SrFeZrTiO6 (F-43m)

This crystal was derived from SrCaHfTiO6 (F-43m) by replacing Hf by Zr, then replacing Ca by Fe.

VASP relaxed the cell in PBE, with PBE PAW potentials (O, Ti_sv, Fe, Sr_sv, Zr_sv), a 520 eV cutoff, Gaussian smearing of 0.1 eV. A copy was also relaxed with the machine-learned potential PET-OMat-S.

Computing times, on virtual CPUs of a shared server
Method | k-points | One run
PBE (VASP) | 7×7×7 | 4.5 min on 1 CPU
PET-OMat-S | n/a | under 1 s on 1 CPU
One run is the wall time to compute the 10-atom cell from scratch, at fixed geometry with those k-points, plus any analysis of its bands, orbitals and charges, which differs between methods.

A machine-learned potential finds that this structure, once disturbed, distorts and gains at least 186 meV per atom. The density of states is a broadened average over interpolated bands, and can be 20% or more from the value at the Fermi level itself. PBE often misses the gap of magnetic compounds like this one. Bulk SrFeZrTiO6 was computed with parallel spins. At its relaxed geometry under PBE, one antiparallel start ends about 35 meV per magnetic atom higher, and no other order was tried.

The crystal is cubic (F-43m). Its primitive cell in JSON:
{"lattice_angstrom": [[0.0, 4.0124, 4.0124], [4.0124, 0.0, 4.0124], [4.0124, 4.0124, 0.0]], "species": ["O", "O", "O", "O", "O", "O", "Fe", "Ti", "Sr", "Zr"], "fractional": [[0.7426, 0.2574, 0.2574], [0.2574, 0.7426, 0.7426], [0.2574, 0.7426, 0.2574], [0.7426, 0.2574, 0.7426], [0.2574, 0.2574, 0.7426], [0.7426, 0.7426, 0.2574], [0.25, 0.25, 0.25], [0.5, 0.5, 0.5], [0.75, 0.75, 0.75], [0.0, 0.0, 0.0]]}

At 0 K, PET-OMat-S finds it unstable, with imaginary vibration at the zone centre (down to 256i cm⁻¹).

Property | Method and value
Formation energy (eV/atom) | PBE gives −2.466
Spin moment per atom (μB) | PBE gives 0.40
Volume per atom (Å³) | PBE gives 12.92, PET-OMat-S gives 12.97
Density of states at E_F (states/eV per atom) | PBE gives 0.40

It has no band gap in PBE, and the states at the Fermi level are mainly Fe d.